Relaxed structures: K3H2F

Films of K3H2F with (100) faces were cut to different thicknesses. Each has the bulk's composition, and bare surfaces. Indices refer to the conventional cell of the ordered crystal (Immm). On the cubic axes of the simpler crystal in which H and F aren't told apart, (100) is of the type {110}. The in-plane lattice was held at the bulk's, and all atoms relaxed.

K3H2F (Immm), relaxed in r2SCAN+rVV10:
{"group": "Immm", "cell": {"a": 3.873, "b": 5.467, "c": 11.644}, "sites": [["F", "2d", 0, 0.5, 0], ["H", "4j", 0, 0.5, 0.3332], ["K", "2a", 0, 0, 0], ["K", "4i", 0, 0, 0.3418]]}

The (100) surface of K3H2F (Immm), 3.9 Å film, relaxed in HSE06:
12
Lattice="11.8007 0 0 0 5.5439 0 0 0 14.9369" pbc="T T F"
K 0 0 5.18
F 0 2.772 5.318
H 2.39 0 6.253
H 9.411 0 6.253
K 2.332 2.772 6.277
K 9.469 2.772 6.277
K 3.569 0 8.66
K 8.232 0 8.66
H 3.51 2.772 8.684
H 8.29 2.772 8.684
F 5.9 0 9.619
K 5.9 2.772 9.757

The (100) surface of K3H2F (Immm), 3.9 Å film, relaxed in PBEsol:
12
Lattice="11.6578 0 0 0 5.4734 0 0 0 14.9369" pbc="T T F"
K 0 0 5.195
F 0 2.737 5.333
H 2.362 0 6.266
H 9.296 0 6.266
K 2.31 2.737 6.28
K 9.347 2.737 6.28
K 3.518 0 8.657
K 8.139 0 8.657
H 3.467 2.737 8.67
H 8.191 2.737 8.67
F 5.829 0 9.604
K 5.829 2.737 9.742

The (100) surface of K3H2F (Immm), 3.9 Å film, relaxed in r2SCAN:
12
Lattice="11.7285 0 0 0 5.5076 0 0 0 14.9369" pbc="T T F"
K 0 0 5.143
F 0 2.754 5.299
H 2.388 0 6.239
H 9.34 0 6.239
K 2.324 2.754 6.265
K 9.405 2.754 6.265
K 3.541 0 8.672
K 8.188 0 8.672
H 3.476 2.754 8.698
H 8.253 2.754 8.698
F 5.864 0 9.638
K 5.864 2.754 9.794

The (100) surface of K3H2F (Immm), 3.9 Å film, relaxed in r2SCAN+rVV10:
12
Lattice="11.6436 0 0 0 5.467 0 0 0 14.9369" pbc="T T F"
K 0 0 5.124
F 0 2.734 5.282
H 2.379 0 6.235
H 9.265 0 6.235
K 2.314 2.734 6.262
K 9.329 2.734 6.262
K 3.508 0 8.675
K 8.136 0 8.675
H 3.443 2.734 8.702
H 8.201 2.734 8.702
F 5.822 0 9.655
K 5.822 2.734 9.813

The (100) surface of K3H2F (Immm), 5.8 Å film, relaxed in HSE06:
18
Lattice="11.8007 0 0 0 5.5439 0 0 0 16.8738" pbc="T T F"
H 1.961 0 6.534
H 9.84 0 6.534
K 5.9 2.772 6.54
K 1.908 2.772 6.583
K 9.893 2.772 6.583
F 5.9 0 6.672
K 0 0 8.437
K 4.027 0 8.437
K 7.774 0 8.437
F 0 2.772 8.437
H 3.928 2.772 8.437
H 7.873 2.772 8.437
F 5.9 0 10.202
H 1.961 0 10.34
H 9.84 0 10.34
K 1.908 2.772 10.29
K 5.9 2.772 10.334
K 9.893 2.772 10.29

The (100) surface of K3H2F (Immm), 5.8 Å film, relaxed in PBEsol:
18
Lattice="11.6578 0 0 0 5.4734 0 0 0 16.8738" pbc="T T F"
H 1.939 0 6.56
H 9.719 0 6.56
K 1.883 2.737 6.6
K 5.829 2.737 6.556
K 9.775 2.737 6.6
F 5.829 0 6.689
K 0 0 8.437
K 3.981 0 8.437
K 7.677 0 8.437
F 0 2.737 8.437
H 3.881 2.737 8.437
H 7.777 2.737 8.437
F 5.829 0 10.185
H 1.939 0 10.314
H 9.719 0 10.314
K 1.883 2.737 10.273
K 5.829 2.737 10.318
K 9.775 2.737 10.273

The (100) surface of K3H2F (Immm), 5.8 Å film, relaxed in r2SCAN:
18
Lattice="11.7285 0 0 0 5.5076 0 0 0 16.8738" pbc="T T F"
H 1.95 0 6.532
H 9.778 0 6.532
K 5.864 2.754 6.534
K 1.886 2.754 6.584
K 9.842 2.754 6.584
F 5.864 0 6.68
K 0 0 8.437
K 4.007 0 8.437
K 7.722 0 8.437
F 0 2.754 8.437
H 3.899 2.754 8.437
H 7.83 2.754 8.437
F 5.864 0 10.194
H 1.95 0 10.342
H 9.778 0 10.342
K 1.886 2.754 10.29
K 5.864 2.754 10.34
K 9.842 2.754 10.29

The (100) surface of K3H2F (Immm), 5.8 Å film, relaxed in r2SCAN+rVV10:
18
Lattice="11.6436 0 0 0 5.467 0 0 0 16.8738" pbc="T T F"
H 1.937 0 6.53
H 9.707 0 6.53
K 5.822 2.734 6.535
K 1.872 2.734 6.583
K 9.771 2.734 6.583
F 5.822 0 6.681
K 0 0 8.437
K 3.975 0 8.437
K 7.669 0 8.437
F 0 2.734 8.437
H 3.868 2.734 8.437
H 7.775 2.734 8.437
F 5.822 0 10.193
H 1.937 0 10.344
H 9.707 0 10.344
K 1.872 2.734 10.291
K 5.822 2.734 10.339
K 9.771 2.734 10.291

The (100) surface of K3H2F (Immm), 7.7 Å film, relaxed in HSE06:
24
Lattice="11.8007 0 0 0 5.5439 0 0 0 18.8108" pbc="T T F"
K 5.9 2.772 6.51
H 1.973 0 6.567
H 9.827 0 6.567
K 1.908 2.772 6.589
K 9.893 2.772 6.589
F 5.9 0 6.701
F 0 2.772 8.333
H 3.946 2.772 8.321
H 7.855 2.772 8.321
K 0 0 8.388
K 4.014 0 8.378
K 7.787 0 8.378
K 1.886 2.772 10.433
K 5.9 2.772 10.423
K 9.914 2.772 10.433
H 1.954 0 10.489
F 5.9 0 10.478
H 9.846 0 10.489
F 0 2.772 12.11
K 3.993 0 12.222
K 7.808 0 12.222
H 3.927 2.772 12.244
H 7.874 2.772 12.244
K 0 0 12.301

The (100) surface of K3H2F (Immm), 7.7 Å film, relaxed in PBEsol:
24
Lattice="11.6578 0 0 0 5.4734 0 0 0 18.8108" pbc="T T F"
K 5.829 2.737 6.54
H 1.954 0 6.606
H 9.704 0 6.606
K 1.884 2.737 6.611
K 9.774 2.737 6.611
F 5.829 0 6.738
F 0 2.737 8.34
H 3.897 2.737 8.337
H 7.76 2.737 8.337
K 0 0 8.407
K 3.967 0 8.405
K 7.691 0 8.405
K 1.862 2.737 10.406
K 5.829 2.737 10.404
K 9.796 2.737 10.406
H 1.931 0 10.474
F 5.829 0 10.471
H 9.726 0 10.474
F 0 2.737 12.073
K 3.945 0 12.2
K 7.713 0 12.2
H 3.875 2.737 12.205
H 7.783 2.737 12.205
K 0 0 12.271

The (100) surface of K3H2F (Immm), 7.7 Å film, relaxed in r2SCAN:
24
Lattice="11.7285 0 0 0 5.5076 0 0 0 18.8108" pbc="T T F"
K 5.864 2.754 6.502
H 1.966 0 6.571
H 9.762 0 6.571
K 1.888 2.754 6.591
K 9.841 2.754 6.591
F 5.864 0 6.716
F 0 2.754 8.349
H 3.921 2.754 8.335
H 7.808 2.754 8.335
K 0 0 8.409
K 4 0 8.406
K 7.729 0 8.406
K 1.864 2.754 10.405
K 5.864 2.754 10.402
K 9.864 2.754 10.405
H 1.943 0 10.476
F 5.864 0 10.462
H 9.785 0 10.476
F 0 2.754 12.094
K 3.976 0 12.22
K 7.752 0 12.22
H 3.898 2.754 12.24
H 7.83 2.754 12.24
K 0 0 12.309

The (100) surface of K3H2F (Immm), 7.7 Å film, relaxed in r2SCAN+rVV10:
24
Lattice="11.6436 0 0 0 5.467 0 0 0 18.8108" pbc="T T F"
K 5.822 2.734 6.506
H 1.952 0 6.574
H 9.691 0 6.574
K 1.874 2.734 6.593
K 9.77 2.734 6.593
F 5.822 0 6.724
H 3.89 2.734 8.345
H 7.753 2.734 8.345
K 0 0 8.42
K 3.97 0 8.419
K 7.673 0 8.419
F 0 2.734 8.358
K 1.851 2.734 10.392
K 5.822 2.734 10.391
K 9.792 2.734 10.392
H 1.931 0 10.466
F 5.822 0 10.453
H 9.712 0 10.466
F 0 2.734 12.087
K 3.948 0 12.218
K 7.695 0 12.218
H 3.869 2.734 12.237
H 7.774 2.734 12.237
K 0 0 12.305

The (100) surface of K3H2F (Immm), 9.7 Å film, relaxed in HSE06:
30
Lattice="11.8007 0 0 0 5.5439 0 0 0 20.7477" pbc="T T F"
H 1.979 0 6.522
H 9.821 0 6.522
K 5.9 2.772 6.513
K 1.913 2.772 6.572
K 9.888 2.772 6.572
F 5.9 0 6.688
K 0 0 8.351
K 4.018 0 8.39
K 7.782 0 8.39
F 0 2.772 8.359
H 3.932 2.772 8.352
H 7.869 2.772 8.352
H 1.934 0 10.374
F 5.9 0 10.374
H 9.867 0 10.374
K 1.871 2.772 10.374
K 5.9 2.772 10.374
K 9.929 2.772 10.374
K 0 0 12.397
K 4.018 0 12.357
K 7.782 0 12.357
F 0 2.772 12.389
H 3.932 2.772 12.395
H 7.869 2.772 12.395
F 5.9 0 14.059
H 1.979 0 14.226
H 9.821 0 14.226
K 1.913 2.772 14.176
K 5.9 2.772 14.235
K 9.888 2.772 14.176

The (100) surface of K3H2F (Immm), 9.7 Å film, relaxed in PBEsol:
30
Lattice="11.6578 0 0 0 5.4734 0 0 0 20.7477" pbc="T T F"
H 1.958 0 6.573
H 9.7 0 6.573
K 1.888 2.737 6.61
K 5.829 2.737 6.552
K 9.77 2.737 6.61
F 5.829 0 6.73
K 0 0 8.381
K 3.972 0 8.42
K 7.686 0 8.42
F 0 2.737 8.383
H 3.884 2.737 8.379
H 7.774 2.737 8.379
H 1.912 0 10.374
F 5.829 0 10.374
H 9.746 0 10.374
K 1.848 2.737 10.374
K 5.829 2.737 10.374
K 9.81 2.737 10.374
K 3.972 0 12.328
K 7.686 0 12.328
K 0 0 12.367
F 0 2.737 12.364
H 3.884 2.737 12.368
H 7.774 2.737 12.368
F 5.829 0 14.018
K 1.888 2.737 14.137
K 9.77 2.737 14.137
H 1.958 0 14.175
H 9.7 0 14.175
K 5.829 2.737 14.195

The (100) surface of K3H2F (Immm), 9.7 Å film, relaxed in r2SCAN:
30
Lattice="11.7285 0 0 0 5.5076 0 0 0 20.7477" pbc="T T F"
H 1.974 0 6.527
H 9.755 0 6.527
K 5.864 2.754 6.515
K 1.894 2.754 6.581
K 9.835 2.754 6.581
F 5.864 0 6.711
K 0 0 8.363
K 4.001 0 8.415
K 7.727 0 8.415
F 0 2.754 8.373
H 3.903 2.754 8.371
H 7.825 2.754 8.371
H 1.917 0 10.374
F 5.864 0 10.374
H 9.811 0 10.374
K 1.845 2.754 10.374
K 5.864 2.754 10.374
K 9.884 2.754 10.374
K 4.001 0 12.332
K 7.727 0 12.332
K 0 0 12.385
F 0 2.754 12.375
H 3.903 2.754 12.377
H 7.825 2.754 12.377
F 5.864 0 14.037
H 1.974 0 14.22
H 9.755 0 14.22
K 1.894 2.754 14.167
K 5.864 2.754 14.233
K 9.835 2.754 14.167

The (100) surface of K3H2F (Immm), 9.7 Å film, relaxed in r2SCAN+rVV10:
30
Lattice="11.6436 0 0 0 5.467 0 0 0 20.7477" pbc="T T F"
H 1.961 0 6.536
H 9.682 0 6.536
K 5.822 2.734 6.527
K 1.88 2.734 6.59
K 9.764 2.734 6.59
F 5.822 0 6.724
K 0 0 8.376
K 3.97 0 8.431
K 7.674 0 8.431
F 0 2.734 8.385
H 3.872 2.734 8.386
H 7.771 2.734 8.386
H 1.904 0 10.374
F 5.822 0 10.374
H 9.74 0 10.374
K 1.831 2.734 10.374
K 5.822 2.734 10.374
K 9.812 2.734 10.374
K 3.97 0 12.316
K 7.674 0 12.316
K 0 0 12.372
F 0 2.734 12.362
H 3.872 2.734 12.362
H 7.771 2.734 12.362
F 5.822 0 14.023
H 1.961 0 14.212
H 9.682 0 14.212
K 1.88 2.734 14.158
K 5.822 2.734 14.221
K 9.764 2.734 14.158
